Crystal record: K2CuBi (Cmcm)

This crystal was built from Na2AuBi (Cmcm) by replacing Au by Cu, then replacing Na by K.

r2SCAN: meta-GGA DFT (our DFT code), gave the structure
HSE06: hybrid DFT (our DFT code), relaxed for itself
PBEsol: plane-wave DFT (our DFT code), relaxed for itself
r2SCAN50+SOC: hybrid DFT (our DFT code), relaxed for itself

Computing times, on virtual CPUs of a shared Intel Xeon server
Method | k-points | One run
r2SCAN (our DFT code) | 4×4×5 | 3 min on 1 CPU
PBEsol (our DFT code) | 4×4×5 | 80 s on 1 CPU
TASK (GPAW) | 4×4×5 | not given
r2SCAN+D4 (our DFT code) | 4×4×5 | 82 s on 1 CPU
HSE06 (our DFT code) | 4×4×5 | 2.1 min on 4 CPUs
r2SCAN50+SOC (our DFT code) | 3×3×3 | 5 min on 16 CPUs
One run is the wall time to compute the 8-atom cell from scratch, at fixed geometry with those k-points, plus any analysis of its bands, orbitals and charges, which differs between methods. Semilocal runs correct the energies, forces and stresses of r2SCAN50+SOC (our DFT code) for a coarse k-mesh, and a single run's time leaves them out.

r2SCAN50 is a global hybrid on r2SCAN. r2SCAN50 typically makes a semiconductor's gap 2.2 eV too wide.

Property | r2SCAN | HSE06 | PBEsol | r2SCAN50+SOC
Band gap (eV) | 1.12 | 1.22 | 0.80 | 2.96
Formation energy (eV/atom) | −0.306 | −0.323 | −0.189 | n/a
Volume per atom (Å³) | 34.07 | 34.81 | 33.05 | 34.00
Bulk modulus (GPa) | n/a | 17 | 17 | n/a
Harmonic-mean electron mass (m_e) | 0.214 | 0.181 | 0.189 | n/a
Harmonic-mean hole mass (m_e) | 1.29 | 1.16 | 1.21 | n/a
Shear modulus (GPa) | n/a | 8 | 8 | n/a
Debye temperature from elasticity (K) | n/a | 141 | 139 | n/a
Highest TO phonon at Γ (cm⁻¹) | 218 | 209 | 220 | n/a

In r2SCAN the gap is indirect. TASK in the program GPAW disagrees on the harmonic-mean electron mass, giving 0.497 m_e.

At 0 K, r2SCAN finds it unstable, with imaginary vibration at the zone centre (down to 25i cm⁻¹), though HSE06 finds no imaginary vibration at the zone centre.

Orthorhombic, Cmcm (No. 63), with a = 10.728 Å, b = 7.965 Å, c = 6.380 Å
K 8g (0.1676, 0.336, 1/4)
Cu 4a (0, 0, 0)
Bi 4c (0, 0.746, 1/4)